Cubic Hf2WPt from first principles

This crystal was modelled from Hf2MoPt (Fm-3m) by replacing Mo by W.

Structure relaxed by r2SCAN in our DFT code. Relaxed separately: PBEsol (our DFT code).

Computing times, on virtual CPUs of a shared AMD EPYC server
Method | k-points | One run
r2SCAN (our DFT code) | 9×9×9 | 26 s on 1 CPU
PBEsol (our DFT code) | 9×9×9 | 21 s on 1 CPU
r2SCAN+D3(BJ) (our DFT code) | 9×9×9 | 16 s on 1 CPU
rMS-RPBEl (VASP) | 9×9×9 | not given
HSE06 (our DFT code) | 7×7×7 | 30 s on 4 CPUs
HSEsol (our DFT code) | 7×7×7 | 29 s on 4 CPUs
One run is the wall time to compute the 4-atom cell from scratch, at fixed geometry with those k-points, plus any analysis of its bands, orbitals and charges, which differs between methods.

The plasma energy is the unscreened one, from the bands' slopes on the Fermi surface, which was sampled on a fine grid of its own, and not on the k-mesh. It is not the plasmon's energy, which is shifted by transitions between bands. Among metals that have been measured, Drude fits to optical data mostly come within 10% of such values for simple and noble metals. They are up to about 40% lower for transition metals and their compounds, and lower still for strongly correlated ones. Spin-orbit coupling can matter with Hf, Pt and W: in tests on metals with 5d elements, it lowered the plasma energy by 5% typically and 17% at most. The resistivity is only the part that phonons cause in a perfect, ordered crystal, by the Boltzmann equation with harmonic phonons and no thermal expansion. ABINIT's is scaled to our DFT code's PBEsol plasma energy. In tests, half of 74 compounds measured 1.1 to 2 times r2SCAN's value, or 1.2 to 2.1 times PBEsol's, in part from their defects. A quarter measured more, carbides often several times as much, and a few about a third less than was computed. Spin-orbit coupling is left out, and can matter with Hf or Pt or W: in tests with Ta, W, Re, Ir and Pt, leaving it out put the resistivity 4 to 36% low.

The crystal is cubic (Fm-3m). Its primitive cell in POSCAR format:
Hf2WPt
1.0
0 3.2968 3.2968
3.2968 0 3.2968
3.2968 3.2968 0
W Hf Pt
1 2 1
Direct
0 0 0
0.25 0.25 0.25
0.75 0.75 0.75
0.5 0.5 0.5

At 0 K, r2SCAN finds no imaginary vibration in a supercell of 256 atoms.

Formation energy (eV/atom): r2SCAN gives −0.513, PBEsol gives −0.490
Volume per atom (Å³): r2SCAN gives 17.92, PBEsol gives 17.55
Resistivity from phonons at 300 K (mean over directions), in μΩ cm: r2SCAN gives 13.6, PBEsol gives 12.4
Drude plasma energy (mean over directions), in eV: r2SCAN gives 2.92, PBEsol gives 3.00

It has no band gap in r2SCAN, and the states at the Fermi level are mainly Hf d and W d. It has none in HSE06 or HSEsol either.